Relaxed structures: Ba2Cu3O5

In Ba2Cu3O5, every O atom was replaced by S or Se. Each began in the structure of Ba2Cu3O5, and the atoms and the lattice relaxed within its symmetry.

Ba2Cu3O5 (Cmmm), relaxed in optPBE-vdW (VASP):
{"group": "Cmmm", "cell": {"a": 4.056, "b": 19.773, "c": 3.853}, "sites": [["Ba", "4i", 0, 0.1027, 0], ["Cu", "2c", 0, 0.5, 0.5], ["Cu", "4j", 0, 0.3013, 0.5], ["O", "2d", 0, 0, 0.5], ["O", "4j", 0, 0.2052, 0.5], ["O", "4j", 0, 0.3987, 0.5]]}

Ba2Cu3O5 (Cmmm), relaxed in HISS (our DFT code):
{"group": "Cmmm", "cell": {"a": 3.984, "b": 19.425, "c": 3.821}, "sites": [["Ba", "4i", 0, 0.1024, 0], ["Cu", "2c", 0, 0.5, 0.5], ["Cu", "4j", 0, 0.3009, 0.5], ["O", "2d", 0, 0, 0.5], ["O", "4j", 0, 0.2052, 0.5], ["O", "4j", 0, 0.3976, 0.5]]}

Ba2Cu3O5 (Cmmm), relaxed in vdW-DF-cx (SIESTA):
{"group": "Cmmm", "cell": {"a": 4.015, "b": 19.597, "c": 3.814}, "sites": [["Ba", "4i", 0, 0.1028, 0], ["Cu", "2c", 0, 0.5, 0.5], ["Cu", "4j", 0, 0.3014, 0.5], ["O", "2d", 0, 0, 0.5], ["O", "4j", 0, 0.2049, 0.5], ["O", "4j", 0, 0.399, 0.5]]}

Ba2Cu3S5 (Cmmm), relaxed in HSE06 (our DFT code):
{"group": "Cmmm", "cell": {"a": 4.593, "b": 24.364, "c": 4.342}, "sites": [["Ba", "4i", 0, 0.0999, 0], ["Cu", "2c", 0, 0.5, 0.5], ["Cu", "4j", 0, 0.3019, 0.5], ["S", "2d", 0, 0, 0.5], ["S", "4j", 0, 0.2111, 0.5], ["S", "4j", 0, 0.3928, 0.5]]}

Ba2Cu3Se5 (Cmmm), relaxed in optPBE-vdW (VASP):
{"group": "Cmmm", "cell": {"a": 4.968, "b": 25.155, "c": 4.476}, "sites": [["Ba", "4i", 0, 0.1022, 0], ["Cu", "2c", 0, 0.5, 0.5], ["Cu", "4j", 0, 0.3025, 0.5], ["Se", "2d", 0, 0, 0.5], ["Se", "4j", 0, 0.2079, 0.5], ["Se", "4j", 0, 0.3977, 0.5]]}

Ba2Cu3Se5 (Cmmm), relaxed in r2SCAN (our DFT code):
{"group": "Cmmm", "cell": {"a": 4.868, "b": 24.966, "c": 4.493}, "sites": [["Ba", "4i", 0, 0.1021, 0], ["Cu", "2c", 0, 0.5, 0.5], ["Cu", "4j", 0, 0.303, 0.5], ["Se", "2d", 0, 0, 0.5], ["Se", "4j", 0, 0.2093, 0.5], ["Se", "4j", 0, 0.3971, 0.5]]}

Ba2Cu3Se5 (Cmmm), relaxed in HSE06 (our DFT code):
{"group": "Cmmm", "cell": {"a": 4.842, "b": 25.412, "c": 4.49}, "sites": [["Ba", "4i", 0, 0.1002, 0], ["Cu", "2c", 0, 0.5, 0.5], ["Cu", "4j", 0, 0.3024, 0.5], ["Se", "2d", 0, 0, 0.5], ["Se", "4j", 0, 0.2104, 0.5], ["Se", "4j", 0, 0.3944, 0.5]]}

Ba2Cu3Se5 (Cmmm), relaxed in HISS (our DFT code):
{"group": "Cmmm", "cell": {"a": 4.809, "b": 25.645, "c": 4.468}, "sites": [["Ba", "4i", 0, 0.0994, 0], ["Cu", "2c", 0, 0.5, 0.5], ["Cu", "4j", 0, 0.302, 0.5], ["Se", "2d", 0, 0, 0.5], ["Se", "4j", 0, 0.2115, 0.5], ["Se", "4j", 0, 0.3925, 0.5]]}

Ba2Cu3Se5 (Cmmm), relaxed in vdW-DF-cx (SIESTA):
{"group": "Cmmm", "cell": {"a": 4.973, "b": 24.828, "c": 4.395}, "sites": [["Ba", "4i", 0, 0.1025, 0], ["Cu", "2c", 0, 0.5, 0.5], ["Cu", "4j", 0, 0.3018, 0.5], ["Se", "2d", 0, 0, 0.5], ["Se", "4j", 0, 0.206, 0.5], ["Se", "4j", 0, 0.3985, 0.5]]}
